Relaxed structures: CaWO4

In CaWO4, one O atom in 16 was replaced by S or Se. All runs used one cell of 24 atoms, in which the atoms and the lattice relaxed.

CaWO4 (C2/c), relaxed in r2SCAN (VASP):
{"group": "C2/c", "cell": {"a": 7.434, "b": 11.359, "c": 5.258, "beta": 134.98}, "sites": [["Ca", "4e", 0, 0.125, 0.25], ["O", "8f", 0.1546, 0.2887, 0.6632], ["O", "8f", 0.2415, 0.4614, 0.1463], ["W", "4e", 0, 0.3751, 0.75]]}

CaWO4 (C2/c), relaxed in PBEsol (VASP):
{"group": "C2/c", "cell": {"a": 7.402, "b": 11.252, "c": 5.233, "beta": 134.99}, "sites": [["Ca", "4e", 0, 0.125, 0.25], ["O", "8f", 0.1572, 0.2875, 0.6656], ["O", "8f", 0.2416, 0.4625, 0.1489], ["W", "4e", 0, 0.375, 0.75]]}

S substituting for O in CaWO4 (C2/c), 1 in 16, relaxed in r2SCAN (VASP):
24
Lattice="-3.8243 -5.8218 -0.0372 -3.7866 5.7989 0.1484 -0.0863 -0.1232 -7.5161" pbc="T T T"
O -2.627 -0.643 -6.977
O -3.364 2.244 -6.971
Ca -1.109 1.197 -6.802
W -4.839 1.328 -6.526
O -2.449 -3.406 -6.314
O -7.181 -0.471 -6.097
S -5.227 -2.606 -5.047
O -4.433 0.463 -4.997
Ca -2.81 -1.429 -4.614
W -3.106 4.506 -4.488
O -1.199 0.304 -4.22
O -4.45 3.391 -4.125
O -3.251 -3.44 -3.097
O -6.34 -0.467 -3.055
W -4.765 -4.393 -2.842
Ca -4.759 1.391 -2.676
O -3.238 -0.542 -2.348
O -2.449 2.286 -2.323
O -0.591 0.395 -1.377
O -5.158 3.336 -1.168
W -2.868 -1.551 -0.91
Ca -6.64 -1.513 -0.838
O -4.353 -2.534 -0.624
O -5.16 0.399 -0.423

S substituting for O in CaWO4 (C2/c), 1 in 16, relaxed in PBEsol (VASP):
24
Lattice="-3.8271 -5.7751 -0.0505 -3.757 5.7314 0.1674 -0.0799 -0.144 -7.4662" pbc="T T T"
O -2.62 -0.654 -6.921
O -3.324 2.202 -6.903
Ca -1.113 1.156 -6.766
W -4.817 1.298 -6.487
O -2.458 -3.356 -6.302
O -7.134 -0.485 -6.068
S -5.207 -2.632 -5.003
O -4.431 0.424 -4.957
Ca -2.806 -1.437 -4.577
W -3.085 4.448 -4.439
O -1.173 0.267 -4.201
O -4.428 3.32 -4.091
O -3.235 -3.407 -3.074
O -6.308 -0.486 -3.018
W -4.758 -4.359 -2.844
Ca -4.735 1.352 -2.648
O -3.217 -0.554 -2.328
O -2.445 2.258 -2.297
O -0.583 0.374 -1.366
O -5.114 3.257 -1.135
W -2.86 -1.568 -0.888
Ca -6.615 -1.515 -0.831
O -4.367 -2.533 -0.621
O -5.136 0.377 -0.428

Se substituting for O in CaWO4 (C2/c), 1 in 16, relaxed in r2SCAN (VASP):
24
Lattice="-3.8805 -5.8647 -0.0695 -3.8144 5.8242 0.2019 -0.0662 -0.1801 -7.5475" pbc="T T T"
O -2.657 -0.733 -7.009
O -3.382 2.166 -7.037
Ca -1.181 1.105 -6.905
W -4.863 1.284 -6.542
O -2.406 -3.428 -6.39
O -7.301 -0.474 -6.077
Se -5.272 -2.659 -5.146
O -4.44 0.461 -4.995
Ca -2.813 -1.449 -4.588
W -3.178 4.549 -4.435
O -1.188 0.25 -4.188
O -4.487 3.393 -4.067
O -3.274 -3.512 -3.126
O -6.392 -0.507 -3.042
W -4.799 -4.451 -2.871
Ca -4.792 1.366 -2.65
O -3.285 -0.587 -2.321
O -2.431 2.25 -2.298
O -0.568 0.36 -1.387
O -5.206 3.336 -1.152
W -2.895 -1.612 -0.899
Ca -6.694 -1.536 -0.822
O -4.387 -2.602 -0.654
O -5.244 0.383 -0.378

Se substituting for O in CaWO4 (C2/c), 1 in 16, relaxed in PBEsol (VASP):
24
Lattice="-3.8857 -5.8246 -0.0903 -3.787 5.7632 0.2322 -0.056 -0.2131 -7.4891" pbc="T T T"
O -3.344 2.116 -6.956
O -2.65 -0.761 -6.934
Ca -1.189 1.049 -6.86
W -4.845 1.246 -6.494
O -2.418 -3.391 -6.391
O -7.252 -0.485 -6.034
Se -5.247 -2.684 -5.117
O -4.444 0.421 -4.942
Ca -2.806 -1.461 -4.528
W -3.151 4.486 -4.372
O -1.169 0.213 -4.161
O -4.464 3.321 -4.027
O -3.258 -3.492 -3.115
O -6.359 -0.537 -2.998
W -4.792 -4.427 -2.873
Ca -4.769 1.322 -2.615
O -3.266 -0.606 -2.284
O -2.423 2.222 -2.268
O -0.556 0.334 -1.371
O -5.166 3.255 -1.116
W -2.886 -1.641 -0.862
Ca -6.664 -1.542 -0.813
O -4.403 -2.611 -0.656
O -5.223 0.361 -0.379
